Relaxed structures: HfPd2Au6

The outermost plane of Au on both faces of a (100) film of HfPd2Au6 was replaced by Cu, Ag or Hg. The film has 18 atoms in its cell. They relaxed, at the in-plane lattice that an earlier step gave it.

A (100) film of HfPd2Au6, about 12 Å thick (on the ordered crystal's own axes), relaxed in PBEsol:
18
Lattice="3.9695 0 0 0 6.4849 0 0 0 23.9956" pbc="T T F"
Au 1.985 3.196 6.718
Au 0 5.138 7.127
Au 1.985 0.574 7.776
Pd 0 2.527 8.496
Hf 1.985 4.541 9.064
Pd 0 6.428 9.679
Au 1.985 1.963 10.369
Au 0 3.93 10.975
Au 1.985 5.827 11.672
Au 0 1.258 12.324
Au 1.985 3.155 13.021
Au 0 5.122 13.627
Pd 1.985 0.657 14.317
Hf 0 2.544 14.932
Pd 1.985 4.558 15.5
Au 0 0.027 16.22
Au 1.985 1.947 16.869
Au 0 3.889 17.278

A (100) film of HfPd2Au6, about 12 Å thick (on the ordered crystal's own axes), relaxed in r2SCAN:
18
Lattice="3.9695 0 0 0 6.4849 0 0 0 23.9956" pbc="T T F"
Au 1.985 3.224 6.607
Au 0 5.171 7.015
Au 1.985 0.594 7.673
Pd 0 2.557 8.428
Hf 1.985 4.556 8.995
Pd 0 6.436 9.616
Au 1.985 1.981 10.332
Au 0 3.942 10.942
Au 1.985 5.833 11.645
Au 0 1.252 12.351
Au 1.985 3.143 13.054
Au 0 5.104 13.664
Pd 1.985 0.649 14.38
Hf 0 2.529 15
Pd 1.985 4.528 15.567
Au 0 0.006 16.322
Au 1.985 1.914 16.98
Au 0 3.861 17.389

A (100) film of HfPd2Au6, about 12 Å thick (on the ordered crystal's own axes), with Cu for the outermost Au, relaxed in PBEsol:
18
Lattice="3.9695 0 0 0 6.4849 0 0 0 23.5597" pbc="T T F"
Cu 1.985 3.162 6.722
Au 0 5.012 6.942
Au 1.985 0.564 7.524
Pd 0 2.516 8.232
Hf 1.985 4.562 8.879
Pd 0 6.438 9.451
Au 1.985 1.964 10.129
Au 0 3.931 10.766
Au 1.985 5.831 11.463
Au 0 1.254 12.097
Au 1.985 3.154 12.794
Au 0 5.121 13.431
Pd 1.985 0.647 14.109
Hf 0 2.523 14.681
Pd 1.985 4.569 15.327
Au 0 0.036 16.035
Au 1.985 2.073 16.618
Cu 0 3.923 16.838

A (100) film of HfPd2Au6, about 12 Å thick (on the ordered crystal's own axes), with Cu for the outermost Au, relaxed in r2SCAN:
18
Lattice="3.9695 0 0 0 6.4849 0 0 0 23.5597" pbc="T T F"
Cu 1.985 3.18 6.63
Au 0 5.015 6.832
Au 1.985 0.565 7.402
Pd 0 2.527 8.156
Hf 1.985 4.573 8.814
Pd 0 6.443 9.389
Au 1.985 1.978 10.085
Au 0 3.94 10.734
Au 1.985 5.836 11.439
Au 0 1.249 12.121
Au 1.985 3.145 12.825
Au 0 5.107 13.475
Pd 1.985 0.642 14.17
Hf 0 2.512 14.745
Pd 1.985 4.558 15.404
Au 0 0.035 16.158
Au 1.985 2.07 16.728
Cu 0 3.905 16.93

A (100) film of HfPd2Au6, about 12 Å thick (on the ordered crystal's own axes), with Ag for the outermost Au, relaxed in PBEsol:
18
Lattice="3.9695 0 0 0 6.4849 0 0 0 23.5597" pbc="T T F"
Ag 1.985 3.16 6.412
Au 0 5.116 6.944
Au 1.985 0.58 7.572
Pd 0 2.556 8.255
Hf 1.985 4.545 8.855
Pd 0 6.44 9.474
Au 1.985 1.966 10.142
Au 0 3.929 10.76
Au 1.985 5.825 11.452
Au 0 1.26 12.108
Au 1.985 3.156 12.8
Au 0 5.119 13.418
Pd 1.985 0.645 14.086
Hf 0 2.54 14.705
Pd 1.985 4.529 15.304
Au 0 0.021 15.988
Au 1.985 1.969 16.615
Ag 0 3.925 17.147

A (100) film of HfPd2Au6, about 12 Å thick (on the ordered crystal's own axes), with Ag for the outermost Au, relaxed in r2SCAN:
18
Lattice="3.9695 0 0 0 6.4849 0 0 0 23.5597" pbc="T T F"
Ag 1.985 3.173 6.288
Au 0 5.134 6.84
Au 1.985 0.592 7.465
Pd 0 2.584 8.178
Hf 1.985 4.561 8.792
Pd 0 6.45 9.417
Au 1.985 1.982 10.097
Au 0 3.938 10.73
Au 1.985 5.831 11.428
Au 0 1.254 12.132
Au 1.985 3.147 12.83
Au 0 5.103 13.462
Pd 1.985 0.635 14.143
Hf 0 2.524 14.768
Pd 1.985 4.501 15.381
Au 0 0.008 16.094
Au 1.985 1.951 16.72
Ag 0 3.912 17.272

A (100) film of HfPd2Au6, about 12 Å thick (on the ordered crystal's own axes), with Hg for the outermost Au, relaxed in PBEsol:
18
Lattice="3.9695 0 0 0 6.4849 0 0 0 23.5597" pbc="T T F"
Hg 1.985 3.159 6.276
Au 0 5.184 6.946
Au 1.985 0.612 7.56
Pd 0 2.595 8.255
Hf 1.985 4.578 8.862
Pd 0 6.468 9.477
Au 1.985 1.984 10.148
Au 0 3.935 10.76
Au 1.985 5.833 11.441
Au 0 1.252 12.119
Au 1.985 3.15 12.799
Au 0 5.101 13.411
Pd 1.985 0.617 14.083
Hf 0 2.507 14.697
Pd 1.985 4.49 15.304
Au 0 6.473 16
Au 1.985 1.901 16.614
Hg 0 3.926 17.284

A (100) film of HfPd2Au6, about 12 Å thick (on the ordered crystal's own axes), with Hg for the outermost Au, relaxed in r2SCAN:
18
Lattice="3.9695 0 0 0 6.4849 0 0 0 23.5597" pbc="T T F"
Hg 1.985 3.161 6.124
Au 0 5.198 6.851
Au 1.985 0.635 7.462
Pd 0 2.633 8.184
Hf 1.985 4.587 8.796
Pd 0 6.48 9.413
Au 1.985 2.002 10.114
Au 0 3.95 10.732
Au 1.985 5.843 11.412
Au 0 1.242 12.147
Au 1.985 3.135 12.828
Au 0 5.083 13.445
Pd 1.985 0.605 14.147
Hf 0 2.498 14.764
Pd 1.985 4.452 15.375
Au 0 6.45 16.098
Au 1.985 1.887 16.709
Hg 0 3.924 17.436
